Relaxed structures: ZnSiAs2

In ZnSiAs2, one Zn atom in 7 was replaced by Ga, Ag or Sb. All runs used one cell of 28 atoms, in which the atoms and the lattice relaxed.

Ga substituting for Zn in ZnSiAs2 (R3m), 1 in 7, relaxed in PBE:
{"group": "R3", "cell": {"a": 10.645, "c": 19.412}, "sites": [["As", "3a", 0, 0, 0.3727], ["As", "3a", 0, 0, 0.875], ["As", "9b", 0.0465, 0.8096, 0.542], ["As", "9b", 0.048, 0.8075, 0.04], ["As", "9b", 0.1421, 0.4287, 0.8761], ["As", "9b", 0.1452, 0.4286, 0.3737], ["Ga", "3a", 0, 0, 0.0087], ["Si", "3a", 0, 0, 0.4919], ["Si", "9b", 0.0469, 0.8103, 0.1605], ["Si", "9b", 0.1414, 0.4258, 0.493], ["Zn", "9b", 0.0502, 0.813, 0.6739], ["Zn", "9b", 0.1412, 0.4296, 0.0081]]}

Ag substituting for Zn in ZnSiAs2 (R3m), 1 in 7, relaxed in PBE:
{"group": "R3", "cell": {"a": 10.58, "c": 19.707}, "sites": [["Ag", "3a", 0, 0, 0.9972], ["As", "3a", 0, 0, 0.1271], ["As", "3a", 0, 0, 0.6248], ["As", "9b", 0.0476, 0.2409, 0.2934], ["As", "9b", 0.0489, 0.2388, 0.7908], ["As", "9b", 0.1379, 0.7143, 0.6238], ["As", "9b", 0.1447, 0.7167, 0.1226], ["Si", "3a", 0, 0, 0.5064], ["Si", "9b", 0.0472, 0.2378, 0.1755], ["Si", "9b", 0.1415, 0.7152, 0.507], ["Zn", "9b", 0.0491, 0.2377, 0.6601], ["Zn", "9b", 0.1444, 0.7136, 0.9917]]}

Sb substituting for Zn in ZnSiAs2 (R3m), 1 in 7, relaxed in PBE:
{"group": "R3", "cell": {"a": 10.65, "c": 20.04}, "sites": [["As", "3a", 0, 0, 0.3755], ["As", "3a", 0, 0, 0.8608], ["As", "9b", 0.0486, 0.7946, 0.0505], ["As", "9b", 0.054, 0.8142, 0.5428], ["As", "9b", 0.1412, 0.4226, 0.8753], ["As", "9b", 0.1422, 0.4216, 0.3704], ["Sb", "3a", 0, 0, 0.0115], ["Si", "3a", 0, 0, 0.4935], ["Si", "9b", 0.0495, 0.8088, 0.1668], ["Si", "9b", 0.1431, 0.427, 0.4867], ["Zn", "9b", 0.0531, 0.8189, 0.6725], ["Zn", "9b", 0.1456, 0.4305, 0.0046]]}
